Relaxed structures: BaPtGe3

In BaPtGe3, every Ge atom was replaced by Si or Sn. Each began in the structure of BaPtGe3, and the atoms and the lattice relaxed within its symmetry.

BaPtGe3 (I4mm), relaxed in OFR2 (VASP):
{"group": "I4mm", "cell": {"a": 4.568, "c": 10.163}, "sites": [["Ba", "2a", 0, 0, 0.9998], ["Ge", "2a", 0, 0, 0.3991], ["Ge", "4b", 0, 0.5, 0.2543], ["Pt", "2a", 0, 0, 0.6481]]}

BaPtGe3 (I4mm), relaxed in LAK (VASP):
{"group": "I4mm", "cell": {"a": 4.657, "c": 10.416}, "sites": [["Ba", "2a", 0, 0, 0.9996], ["Ge", "2a", 0, 0, 0.3995], ["Ge", "4b", 0, 0.5, 0.2539], ["Pt", "2a", 0, 0, 0.6488]]}

BaPtGe3 (I4mm), relaxed in HISS+SOC (our DFT code):
{"group": "I4mm", "cell": {"a": 4.551, "c": 10.226}, "sites": [["Ba", "2a", 0, 0, 0.9987], ["Ge", "2a", 0, 0, 0.4005], ["Ge", "4b", 0, 0.5, 0.2539], ["Pt", "2a", 0, 0, 0.6487]]}

BaPtSi3 (I4mm), relaxed in OFR2 (VASP):
{"group": "I4mm", "cell": {"a": 4.407, "c": 9.998}, "sites": [["Ba", "2a", 0, 0, 0.0001], ["Pt", "2a", 0, 0, 0.6486], ["Si", "2a", 0, 0, 0.3949], ["Si", "4b", 0, 0.5, 0.256]]}

BaPtSi3 (I4mm), relaxed in LAK (VASP):
{"group": "I4mm", "cell": {"a": 4.427, "c": 10.223}, "sites": [["Ba", "2a", 0, 0, 0.0009], ["Pt", "2a", 0, 0, 0.6516], ["Si", "2a", 0, 0, 0.3885], ["Si", "4b", 0, 0.5, 0.2574]]}

BaPtSi3 (I4mm), relaxed in HISS+SOC (our DFT code):
{"group": "I4mm", "cell": {"a": 4.376, "c": 10.036}, "sites": [["Ba", "2a", 0, 0, 0.9986], ["Pt", "2a", 0, 0, 0.6489], ["Si", "2a", 0, 0, 0.3961], ["Si", "4b", 0, 0.5, 0.256]]}

BaPtSn3 (I4mm), relaxed in OFR2 (VASP):
{"group": "I4mm", "cell": {"a": 4.893, "c": 11.064}, "sites": [["Ba", "2a", 0, 0, 0.9967], ["Pt", "2a", 0, 0, 0.6495], ["Sn", "2a", 0, 0, 0.412], ["Sn", "4b", 0, 0.5, 0.2488]]}

BaPtSn3 (I4mm), relaxed in LAK (VASP):
{"group": "I4mm", "cell": {"a": 5.001, "c": 11.384}, "sites": [["Ba", "2a", 0, 0, 0.9954], ["Pt", "2a", 0, 0, 0.65], ["Sn", "2a", 0, 0, 0.4142], ["Sn", "4b", 0, 0.5, 0.248]]}

BaPtSn3 (I4mm), relaxed in HISS+SOC (our DFT code):
{"group": "I4mm", "cell": {"a": 4.881, "c": 11.13}, "sites": [["Ba", "2a", 0, 0, 0.9954], ["Pt", "2a", 0, 0, 0.6501], ["Sn", "2a", 0, 0, 0.4136], ["Sn", "4b", 0, 0.5, 0.2483]]}

BaPtSn3 (I4mm), held on the lattice of BaPtGe3, relaxed in r2SCAN (our DFT code):
{"group": "I4mm", "cell": {"a": 4.598, "c": 10.246}, "sites": [["Ba", "2a", 0, 0, 0.9999], ["Pt", "2a", 0, 0, 0.6462], ["Sn", "2a", 0, 0, 0.4071], ["Sn", "4b", 0, 0.5, 0.2512]]}

BaPtSn3 (I4mm), held on the lattice of BaPtGe3, relaxed in PBEsol (our DFT code):
{"group": "I4mm", "cell": {"a": 4.554, "c": 10.173}, "sites": [["Ba", "2a", 0, 0, 0.9997], ["Pt", "2a", 0, 0, 0.6458], ["Sn", "2a", 0, 0, 0.4071], ["Sn", "4b", 0, 0.5, 0.2516]]}

BaPtSn3 (I4mm), held on the lattice of BaPtGe3, relaxed in OFR2 (VASP):
{"group": "I4mm", "cell": {"a": 4.568, "c": 10.163}, "sites": [["Ba", "2a", 0, 0, 0.0001], ["Pt", "2a", 0, 0, 0.6461], ["Sn", "2a", 0, 0, 0.4065], ["Sn", "4b", 0, 0.5, 0.2515]]}

BaPtSn3 (I4mm), held on the lattice of BaPtGe3, relaxed in LAK (VASP):
{"group": "I4mm", "cell": {"a": 4.657, "c": 10.415}, "sites": [["Ba", "2a", 0, 0, 0.9992], ["Pt", "2a", 0, 0, 0.6468], ["Sn", "2a", 0, 0, 0.4092], ["Sn", "4b", 0, 0.5, 0.2502]]}

BaPtSn3 (I4mm), held on the lattice of BaPtGe3, relaxed in HSE06 (our DFT code):
{"group": "I4mm", "cell": {"a": 4.574, "c": 10.273}, "sites": [["Ba", "2a", 0, 0, 0.9988], ["Pt", "2a", 0, 0, 0.6463], ["Sn", "2a", 0, 0, 0.4086], ["Sn", "4b", 0, 0.5, 0.251]]}

BaPtSn3 (I4mm), held on the lattice of BaPtGe3, relaxed in HISS+SOC (our DFT code):
{"group": "I4mm", "cell": {"a": 4.551, "c": 10.227}, "sites": [["Ba", "2a", 0, 0, 0.9989], ["Pt", "2a", 0, 0, 0.6463], ["Sn", "2a", 0, 0, 0.4084], ["Sn", "4b", 0, 0.5, 0.2511]]}
